Relaxed structures: CrZrTaC3

In CrZrTaC3, one C atom in 15 (site 3 of 3) was replaced by Si or Cl. All runs used one cell of 30 atoms, in which the atoms and the lattice relaxed.

Si substituting for C (site 3 of 3) in CrZrTaC3 (Imm2), 1 in 15, spin-polarized, relaxed in PBEsol (doubtful: the result may have an error that comes from the set-up or the analysis):
30
Lattice="-4.7472 -2.3579 -4.6215 -4.7619 -2.2364 4.5772 -6.3219 4.5576 0.0694" pbc="T T T"
C -6.349 -2.341 -3.379
Zr -6.28 -0.078 -3.084
Zr -9.59 -0.034 -3.076
C -9.428 2.242 -3.047
Ta -7.885 -2.285 -1.601
Ta -7.922 1.933 -1.58
Ta -11.08 2.156 -1.528
C -11.141 -0.062 -1.429
C -7.887 -0.136 -1.449
C -4.742 -0.001 -1.423
Si -1.545 -0.246 -0.769
C -9.417 -2.269 -0.06
C -6.302 -2.296 -0.133
C -9.545 2.065 -0.081
C -6.367 2.24 -0.101
Cr -9.053 -4.215 0.021
Cr -12.719 -0.253 0.011
Cr -9.482 -0.158 0.034
Cr -6.258 0.054 0.026
Cr -3.542 0.418 0.105
C -11.098 -0.05 1.441
C -7.91 0.006 1.492
C -4.815 0.046 1.534
Zr -11.066 2.276 1.526
Zr -7.977 2.271 1.488
Zr -7.865 -2.228 1.567
Ta -9.566 0.019 3.002
Ta -6.343 0.154 3.025
C -9.485 2.339 3.185
C -7.988 0.098 4.55

Cl substituting for C (site 3 of 3) in CrZrTaC3 (Imm2), 1 in 15, spin-polarized, relaxed in PBEsol:
30
Lattice="-4.7164 -2.2553 -4.6939 -4.7164 -2.2553 4.6939 -6.2966 4.5277 0" pbc="T T T"
Cr -10.677 2.233 -4.523
C -6.289 -2.254 -3.188
Zr -6.27 -0.041 -3.195
Zr -9.438 0.01 -3.15
C -9.376 2.272 -3.126
Ta -7.875 -2.247 -1.579
Ta -7.864 2 -1.613
Ta -11 2.267 -1.579
C -7.831 -0.045 -1.47
C -4.697 0.014 -1.464
C -11.045 0.066 -1.47
C -9.445 -2.253 -0.098
C -6.289 -2.254 -0.099
C -9.43 2.274 -0.098
C -6.289 2.308 -0.1
Cr -12.678 -0.02 0.048
Cr -6.198 0.04 0.048
Cr -9.438 0.01 0.084
Cr -3.482 0.043 0.171
Zr -7.902 -2.222 1.444
Zr -10.974 2.242 1.444
C -11.015 -0.007 1.502
C -7.861 0.027 1.502
Zr -7.889 2.317 1.499
C -4.783 0.004 1.568
Ta -9.438 0.01 3.104
Ta -6.295 0.276 3.081
C -9.462 2.262 3.23
Cl -6.289 -2.254 3.43
C -7.87 -0.032 4.594
